Relaxed structures: DyH2

Films of DyH2 with (110) faces were cut to different thicknesses. Each has the bulk's composition, and bare surfaces. The in-plane lattice was held at the bulk's, and all atoms relaxed.

DyH2 (Fm-3m), spin-polarized, relaxed in PBEsol (VASP):
{"group": "Fm-3m", "cell": {"a": 5.197}, "sites": [["Dy", "4a", 0, 0, 0], ["H", "8c", 0.25, 0.25, 0.25]]}

DyH2 (Fm-3m), spin-polarized, relaxed in r2SCAN (VASP):
{"group": "Fm-3m", "cell": {"a": 5.3}, "sites": [["Dy", "4a", 0, 0, 0], ["H", "8c", 0.25, 0.25, 0.25]]}

DyH2 (Fm-3m), spin-polarized, relaxed in TM (VASP):
{"group": "Fm-3m", "cell": {"a": 5.254}, "sites": [["Dy", "4a", 0, 0, 0], ["H", "8c", 0.25, 0.25, 0.25]]}

The (110) surface of DyH2 (Fm-3m), 3.7 Å film, spin-polarized, relaxed in PBEsol (VASP):
6
Lattice="3.6747 0 0 0 5.1968 0 0 0 14.8373" pbc="T T F"
H 0 1.35 6.396
H 0 3.847 6.396
Dy 1.837 2.598 6.736
Dy 0 0 8.101
H 1.837 1.249 8.441
H 1.837 3.948 8.441

The (110) surface of DyH2 (Fm-3m), 3.7 Å film, spin-polarized, relaxed in mBEEF (VASP):
6
Lattice="3.7659 0 0 0 5.3258 0 0 0 14.8373" pbc="T T F"
H 0 1.399 6.379
H 0 3.927 6.379
Dy 1.883 2.663 6.738
Dy 0 0 8.099
H 1.883 1.264 8.459
H 1.883 4.062 8.459
